LaTi2Ir3 (P4/mmm)

This crystal was built from CaTi2Ir3 (P4/mmm) by replacing Ca by La.

Our DFT code relaxed the cell in r2SCAN, with our DFT code's soft PAW datasets, plane waves to 500 eV, Gaussian smearing of 0.1 eV. A copy was also relaxed with the hybrid HSE06 (our DFT code), PBEsol (our DFT code) and the machine-learned potential SevenNet-l3i5.

Computing times, on virtual CPUs of a shared AMD EPYC server
Method | k-points | One run
r2SCAN (our DFT code) | 13×13×4 | 52 s on 1 CPU
r2SCAN (VASP) | 13×13×4 | not given
PBEsol (our DFT code) | 13×13×4 | 31 s on 1 CPU
LAK (VASP) | 13×13×4 | not given
HSE06 (our DFT code) | 11×11×3 | 34 s on 4 CPUs
HISS (our DFT code) | 11×11×3 | 36 s on 4 CPUs
SevenNet-l3i5 | n/a | under 1 s on 1 CPU
PBEsol+DMFT (w2dynamics) | 14×14×4 | not given
One run is the wall time to compute the 6-atom cell from scratch, at fixed geometry with those k-points, plus any analysis of its bands, orbitals and charges, which differs between methods. DMFT's k-points and times are for primitive cells, which can have fewer atoms, and one run covers its bands and all the iterations of its loop.

HSE06 tends to make a metal's bands too wide and its moments too large, so a GGA is often nearer to measurement. The density of states is a broadened average over interpolated bands, and can be 20% or more from the value at the Fermi level itself.

Property | r2SCAN | HSE06 | PBEsol | SevenNet-l3i5
Formation energy (eV/atom) | −0.868 | −0.948 | −0.760 | −0.820
Volume per atom (Å³) | 17.19 | 17.03 | 16.74 | 17.62
Bulk modulus (GPa) | n/a | 185 | 179 | 165
Density of states at E_F (states/eV per atom) | 0.30 | 0.13 | 0.40 | n/a
Shear modulus (GPa) | n/a | 96 | 80 | 27
Debye temperature from elasticity (K) | n/a | 347 | 317 | 188
Highest phonon at Γ (cm⁻¹) | 327 | 356 | 322 | 265

It has no band gap in r2SCAN, and the states at the Fermi level are mainly Ir d and Ti d. It has none in HSE06 or HISS either. With 18×18×5 k-points in place of 13×13×4, r2SCAN gives a density of states at E_F of 0.34 states/eV per atom. Dynamical mean-field theory (PBEsol+DMFT in w2dynamics; U = 3.7 eV and J = 0.57 eV on Ti d; no 4f states) describes the paramagnet at 600 K. Such results depend on U and J. The paramagnet is a Fermi liquid. It has a mass enhancement of 1.0 and no large unscreened d moment.

At 0 K, r2SCAN finds no imaginary vibration at the zone centre, though SevenNet-l3i5 finds it unstable, with imaginary vibration in a supercell of 24 atoms (down to 65i cm⁻¹).

The crystal is tetragonal (P4/mmm). Its primitive cell in POSCAR format:
LaTi2Ir3
1.0
3.0856 0 0
0 3.0856 0
0 0 10.8302
La Ti Ir
1 2 3
Direct
0 0 0
0 0 0.3474
0 0 0.6526
0.5 0.5 0.5
0.5 0.5 0.2195
0.5 0.5 0.7805